Relaxed structures: InAlAsSb

In InAlAsSb, one As atom in 7 was replaced by P, Ge or Se. All runs used one cell of 28 atoms, in which the atoms and the lattice relaxed.

P substituting for As in InAlAsSb (R3m), 1 in 7, relaxed in PBEsol (VASP):
{"group": "R3", "cell": {"a": 11.358, "c": 21.3}, "sites": [["Al", "3a", 0, 0, 0.5053], ["Al", "9b", 0.0485, 0.2379, 0.1721], ["Al", "9b", 0.1485, 0.7126, 0.506], ["As", "9b", 0.0489, 0.24, 0.5363], ["As", "9b", 0.1424, 0.716, 0.8705], ["In", "3a", 0, 0, 0.9907], ["In", "9b", 0.0468, 0.2378, 0.6599], ["In", "9b", 0.1423, 0.7145, 0.9943], ["P", "3a", 0, 0, 0.8704], ["Sb", "3a", 0, 0, 0.3808], ["Sb", "9b", 0.0466, 0.2362, 0.0472], ["Sb", "9b", 0.1433, 0.7134, 0.3813]]}

Se substituting for As in InAlAsSb (R3m), 1 in 7, relaxed in PBEsol (VASP):
{"group": "R3", "cell": {"a": 11.45, "c": 21.316}, "sites": [["Al", "3a", 0, 0, 0.5054], ["Al", "9b", 0.0468, 0.2376, 0.1715], ["Al", "9b", 0.1354, 0.7164, 0.5051], ["As", "9b", 0.0459, 0.2365, 0.5366], ["As", "9b", 0.1432, 0.7127, 0.8697], ["In", "3a", 0, 0, 0.9994], ["In", "9b", 0.0479, 0.2379, 0.6604], ["In", "9b", 0.1415, 0.7106, 0.9936], ["Sb", "3a", 0, 0, 0.3809], ["Sb", "9b", 0.05, 0.2426, 0.0467], ["Sb", "9b", 0.144, 0.714, 0.381], ["Se", "3a", 0, 0, 0.8705]]}
